Relaxed structures: TiCoPtAl

In TiCoPtAl, every Pt atom was replaced by Ni, Cu or Ir. Each began in the structure of TiCoPtAl, and the atoms and the lattice relaxed within its symmetry.

TiCoCuAl (Pmmm), held on the lattice of TiCoPtAl, spin-polarized, relaxed in PBE (Quantum ESPRESSO):
{"group": "Pmmm", "cell": {"a": 3.38, "b": 4.012, "c": 4.148}, "sites": [["Al", "1g", 0, 0.5, 0.5], ["Co", "1f", 0.5, 0.5, 0], ["Cu", "1d", 0.5, 0, 0.5], ["Ti", "1a", 0, 0, 0]]}
